Relaxed structures: Hf3WO8

Films of Hf3WO8 with (010) faces were cut to different thicknesses. Each has the bulk's composition, and bare surfaces. Indices refer to the conventional cell of the ordered crystal (Cmmm). On the tetragonal axes of the simpler crystal in which Hf and W aren't told apart, (010) is of the type {110}. The in-plane lattice was held at the bulk's, and all atoms relaxed.

The (010) surface of Hf3WO8 (Cmmm), 3.5 Å film, relaxed in PBE (GPAW):
12
Lattice="6.3577 0 0 0 6.8501 0 0 0 15.7136" pbc="T T F"
O 1.735 3.425 6.61
O 4.623 3.425 6.61
Hf 1.587 0 7.857
Hf 4.771 0 7.857
O 0 1.309 7.857
O 3.179 1.333 7.857
Hf 0 3.425 7.857
W 3.179 3.425 7.857
O 0 5.541 7.857
O 3.179 5.517 7.857
O 1.735 3.425 9.103
O 4.623 3.425 9.103

The (010) surface of Hf3WO8 (Cmmm), 6.9 Å film, relaxed in PBE (GPAW):
24
Lattice="6.3577 0 0 0 6.8501 0 0 0 19.1661" pbc="T T F"
O 1.636 3.425 6.493
O 4.721 3.425 6.493
W 3.179 3.425 7.534
O 3.179 1.327 7.629
O 3.179 5.524 7.629
Hf 0 3.425 7.659
O 0 1.302 7.79
O 0 5.548 7.79
Hf 1.615 0 8.083
Hf 4.743 0 8.083
O 1.686 3.425 9.112
O 4.671 3.425 9.112
O 1.686 0 10.054
O 4.671 0 10.054
Hf 1.615 3.425 11.083
Hf 4.743 3.425 11.083
O 0 2.123 11.376
O 0 4.728 11.376
Hf 0 0 11.507
O 3.179 2.098 11.537
O 3.179 4.752 11.537
W 3.179 0 11.632
O 1.636 0 12.673
O 4.721 0 12.673

The (010) surface of Hf3WO8 (Cmmm), 10.4 Å film, relaxed in PBE (GPAW):
36
Lattice="6.3577 0 0 0 6.8501 0 0 0 22.6186" pbc="T T F"
O 1.659 3.425 6.593
O 4.698 3.425 6.593
O 3.179 1.342 7.616
W 3.179 3.425 7.624
O 3.179 5.508 7.616
O 0 1.305 7.664
O 0 5.545 7.664
Hf 0 3.425 7.839
Hf 1.604 0 7.936
Hf 4.754 0 7.936
O 1.651 3.425 9.183
O 4.706 3.425 9.183
O 1.606 0 9.892
O 4.752 0 9.892
Hf 0 0 11.309
W 3.179 0 11.309
O 3.179 2.018 11.309
O 0 2.08 11.309
Hf 1.605 3.425 11.309
Hf 4.752 3.425 11.309
O 0 4.77 11.309
O 3.179 4.832 11.309
O 1.606 0 12.726
O 4.752 0 12.726
O 1.651 3.425 13.436
O 4.706 3.425 13.436
Hf 1.604 0 14.683
Hf 4.754 0 14.683
Hf 0 3.425 14.78
O 0 1.305 14.955
O 3.179 1.342 15.002
W 3.179 3.425 14.995
O 0 5.545 14.955
O 3.179 5.508 15.002
O 1.659 3.425 16.025
O 4.698 3.425 16.025
